Trigonal TiVC from first principles

TiVC was built from TiNbC (R-3m) by replacing Nb by V.

We optimised the atoms and lattice with plane-wave r2SCAN, keeping the symmetry. For comparison we relaxed it with the hybrid HSE06.

Computing times, on virtual CPUs of a shared AMD EPYC server
Method | k-points | One run
r2SCAN | 14×14×14 | 87 s on 1 CPU
r2SCAN (second run) | 14×14×14 | 57 s on 1 CPU
HSE06 | 11×11×11 | 43 s on 8 CPUs
HISS | 11×11×11 | 52 s on 8 CPUs
One run is the wall time to compute the 6-atom cell from scratch, at fixed geometry with those k-points, plus any analysis of its bands, orbitals and charges, which differs between methods.

A machine-learned potential finds that this structure, once disturbed, distorts and gains at least 11 meV per atom. The formation energy's elemental references include diamond-cubic C. The plasma energy is the unscreened one, from the bands' slopes on the Fermi surface, which was sampled on a fine grid of its own, and not on the k-mesh. It is not the plasmon's energy, which is shifted by transitions between bands. Among metals that have been measured, Drude fits to optical data mostly come within 10% of such values for simple and noble metals. They are up to about 40% lower for transition metals and their compounds, and lower still for strongly correlated ones. The mean over directions is a root mean square, and can be far from the value in any one direction: here the values in the basal plane and along c differ by a factor of up to 1.6. The product ρλ of resistivity and mean free path follows from the Fermi surface alone, which was sampled on a fine grid of its own, and not on the k-mesh. It assumes one mean free path λ for all electrons, and gives neither ρ nor λ by itself. The smaller it is, the less resistivity a thin film's or wire's surfaces add. As a guide to real films it is rough: among metals that have been measured, fits to resistivity against thickness match it for some, and are larger for most, at times tenfold. The mean over directions is a harmonic one, and can be far from the value in any one direction: here the values in the basal plane and along c differ by a factor of up to 2.0. HSE06 tends to make a metal's bands too wide and its moments too large, so a GGA is often nearer to measurement.

data_TiVC
_symmetry_space_group_name_H-M 'R-3m'
_symmetry_Int_Tables_number 166
_cell_length_a 2.997
_cell_length_b 2.997
_cell_length_c 27.777
_cell_angle_alpha 90
_cell_angle_beta 90
_cell_angle_gamma 120
loop_
_atom_site_label
_atom_site_fract_x
_atom_site_fract_y
_atom_site_fract_z
C1 0 0 0.2546
Ti1 0 0 0.1213
V1 0 0 0.3749

Method | Formation energy (eV/atom) | Volume per atom (Å³) | Drude plasma energy (mean over directions), in eV | Resistivity times mean free path, ρλ (mean over directions), in 10⁻¹⁶ Ω m²
r2SCAN | −0.635 | 12.00 | 3.01 | 15.3
HSE06 | −0.643 | 11.78 | n/a | n/a

It has no band gap in r2SCAN, and the states at the Fermi level are mainly V d and Ti d. It has none in HSE06 or HISS either.

At 0 K, PBEsol in a DFT program finds it unstable, with imaginary vibration at the zone centre (down to 57i cm⁻¹).